In4Al2P5As (Pm)

This crystal was built from In4Ga2P5As (Pm; itself made from InP by substitution) by replacing Ga by Al.

How was it computed?
We optimised the atoms and lattice with plane-wave PBE in VASP, keeping the symmetry. We then ran the hybrid HSE06@PBE (GPAW) on the result. For comparison we relaxed it with the machine-learned potential PET-OMAD-S.

Computing times, on virtual CPUs of a shared server
Method | k-points | One run
PBE (VASP) | 4×6×2 | not given
SCAN (VASP) | 4×6×2 | not given
HSE06@PBE (GPAW) | 3×4×1 | 1.9 min on 2 CPUs
PET-OMAD-S | n/a | under 1 s on 1 CPU
One run is the wall time to compute the 12-atom cell from scratch, at fixed geometry with those k-points, plus any analysis of its bands, orbitals and charges, which differs between methods.

The formation energy's elemental references include orthorhombic P.

Where are the atoms?
The crystal is monoclinic (Pm). Its primitive cell in POSCAR format:
In4Al2P5As
1.0
0 -0.0072 5.8292
4.1219 0 0
0 12.4064 -0.0018
P Al As In
5 2 1 4
Direct
0.722 0 0.8268
0.2677 0.5 0.6641
0.7228 0 0.5029
0.264 0.5 0.3474
0.7615 0 0.1697
0.5022 0.5 0.8228
0.5007 0.5 0.5046
0.2653 0.5 0.9887
0.9867 0 0.9929
0.0008 0 0.6654
0.0027 0 0.3423
0.5036 0.5 0.1724

What is known of its stability?
At 0 K, PET-OMAD-S finds no imaginary vibration in a supercell of 48 atoms.

What does the calculation predict?
Property | Method and value
Band gap (eV) | PBE gives 0.79, HSE06@PBE gives 1.48
Formation energy (eV/atom) | PBE gives −0.343, PET-OMAD-S gives −0.306
Volume per atom (Å³) | PBE gives 24.84, PET-OMAD-S gives 24.02
Bulk modulus (GPa) | PET-OMAD-S gives 68
Harmonic-mean electron mass (m_e) | PBE gives 0.085
Harmonic-mean hole mass (m_e) | PBE gives 0.37

In PBE the gap is nearly direct; the valence edge is mainly As p and P p; the conduction edge is mainly P s and In s. The tight-binding model GFN1-xTB has no result, as it failed a test of convergence.